Relaxed structures: MgC2

Biaxial strain was applied to MgC2 in the (110) plane. Positive strain is tensile. The atoms and the rest of the lattice relaxed, so that the only stress is the imposed one.

MgC2 (P42/mnm), -0.8% biaxial strain in the (110) plane, relaxed in r2SCAN (our DFT code):
{"group": "Cmmm", "cell": {"a": 5.522, "b": 5.579, "c": 4.895}, "sites": [["C", "4h", 0.1125, 0, 0.5], ["C", "4i", 0, 0.3884, 0], ["Mg", "2a", 0, 0, 0], ["Mg", "2c", 0, 0.5, 0.5]]}

MgC2 (P42/mnm), -0.8% biaxial strain in the (110) plane, relaxed in PBEsol (Quantum ESPRESSO):
{"group": "Cmmm", "cell": {"a": 5.501, "b": 5.557, "c": 4.87}, "sites": [["C", "4h", 0.1139, 0, 0.5], ["C", "4i", 0, 0.387, 0], ["Mg", "2a", 0, 0, 0], ["Mg", "2c", 0, 0.5, 0.5]]}

MgC2 (P42/mnm), +0.8% biaxial strain in the (110) plane, relaxed in r2SCAN (our DFT code):
{"group": "Cmmm", "cell": {"a": 5.554, "b": 5.611, "c": 4.974}, "sites": [["C", "4g", 0.1121, 0.5, 0], ["C", "4j", 0, 0.1111, 0.5], ["Mg", "2a", 0, 0, 0], ["Mg", "2c", 0, 0.5, 0.5]]}

MgC2 (P42/mnm), +0.8% biaxial strain in the (110) plane, relaxed in PBEsol (Quantum ESPRESSO):
{"group": "Cmmm", "cell": {"a": 5.535, "b": 5.59, "c": 4.948}, "sites": [["C", "4g", 0.1134, 0.5, 0], ["C", "4j", 0, 0.1125, 0.5], ["Mg", "2a", 0, 0, 0], ["Mg", "2c", 0, 0.5, 0.5]]}

MgC2 (P42/mnm), +1.6% biaxial strain in the (110) plane, relaxed in r2SCAN (our DFT code):
{"group": "Cmmm", "cell": {"a": 5.542, "b": 5.656, "c": 5.013}, "sites": [["C", "4g", 0.1123, 0.5, 0], ["C", "4j", 0, 0.1104, 0.5], ["Mg", "2a", 0, 0, 0], ["Mg", "2c", 0, 0.5, 0.5]]}

MgC2 (P42/mnm), +1.6% biaxial strain in the (110) plane, relaxed in PBEsol (Quantum ESPRESSO):
{"group": "Cmmm", "cell": {"a": 5.524, "b": 5.634, "c": 4.988}, "sites": [["C", "4g", 0.1136, 0.5, 0], ["C", "4j", 0, 0.1118, 0.5], ["Mg", "2a", 0, 0, 0], ["Mg", "2c", 0, 0.5, 0.5]]}

MgC2 (P42/mnm), +1.6% biaxial strain in the (110) plane, relaxed in LDA (VASP):
{"group": "Cmmm", "cell": {"a": 5.478, "b": 5.586, "c": 4.914}, "sites": [["C", "4g", 0.1138, 0.5, 0], ["C", "4j", 0, 0.1119, 0.5], ["Mg", "2a", 0, 0, 0], ["Mg", "2c", 0, 0.5, 0.5]]}

MgC2 (P42/mnm), +1.6% biaxial strain in the (110) plane, other dimensions held, relaxed in r2SCAN (our DFT code):
{"group": "Cmmm", "cell": {"a": 5.567, "b": 5.656, "c": 5.013}, "sites": [["C", "4g", 0.1119, 0.5, 0], ["C", "4j", 0, 0.1104, 0.5], ["Mg", "2a", 0, 0, 0], ["Mg", "2c", 0, 0.5, 0.5]]}

MgC2 (P42/mnm), +1.6% biaxial strain in the (110) plane, other dimensions held, relaxed in PBEsol (Quantum ESPRESSO):
{"group": "Cmmm", "cell": {"a": 5.546, "b": 5.634, "c": 4.988}, "sites": [["C", "4g", 0.1133, 0.5, 0], ["C", "4j", 0, 0.1118, 0.5], ["Mg", "2a", 0, 0, 0], ["Mg", "2c", 0, 0.5, 0.5]]}
